Relaxed structures: TiInF6

In TiInF6, every F atom was replaced by Cl or Br. Each began in the structure of TiInF6, and the atoms and the lattice relaxed within its symmetry.

TiInF6 (R-3), spin-polarized, relaxed in r2SCAN (our DFT code):
{"group": "R-3", "cell": {"a": 5.234, "c": 14.191}, "sites": [["F", "18f", 0.0121, 0.3822, 0.248], ["In", "3a", 0, 0, 0], ["Ti", "3b", 0, 0, 0.5]]}

TiInF6 (R-3), spin-polarized, relaxed in LDA (CP2K) (doubtful):
{"group": "R-3", "cell": {"a": 4.974, "c": 14.508}, "sites": [["F", "18f", 0.0077, 0.31, 0.4236], ["In", "3a", 0, 0, 0], ["Ti", "3b", 0, 0, 0.5]]}

TiInCl6 (R-3), unstable to distortion according to a learned potential, relaxed in r2SCAN (our DFT code):
{"group": "R-3", "cell": {"a": 6.225, "c": 17.006}, "sites": [["Cl", "18f", 0.0025, 0.3155, 0.4195], ["In", "3a", 0, 0, 0], ["Ti", "3b", 0, 0, 0.5]]}

TiInCl6 (R-3), unstable to distortion according to a learned potential, relaxed in HSE06 (our DFT code):
{"group": "R-3", "cell": {"a": 6.32, "c": 17.023}, "sites": [["Cl", "18f", 0.004, 0.6951, 0.5799], ["In", "3a", 0, 0, 0], ["Ti", "3b", 0, 0, 0.5]]}

TiInCl6 (R-3), unstable to distortion according to a learned potential, relaxed in LDA (CP2K):
{"group": "R-3", "cell": {"a": 6.021, "c": 16.595}, "sites": [["Cl", "18f", 0.0033, 0.3589, 0.0866], ["In", "3a", 0, 0, 0], ["Ti", "3b", 0, 0, 0.5]]}

TiInBr6 (R-3), unstable to distortion according to a learned potential, relaxed in HSE06 (our DFT code):
{"group": "R-3", "cell": {"a": 6.72, "c": 18.061}, "sites": [["Br", "18f", 0.0018, 0.3091, 0.4202], ["In", "3a", 0, 0, 0], ["Ti", "3b", 0, 0, 0.5]]}

TiInBr6 (R-3), unstable to distortion according to a learned potential, relaxed in LDA (CP2K):
{"group": "R-3", "cell": {"a": 6.434, "c": 17.614}, "sites": [["Br", "18f", 0.002, 0.6431, 0.0864], ["In", "3a", 0, 0, 0], ["Ti", "3b", 0, 0, 0.5]]}
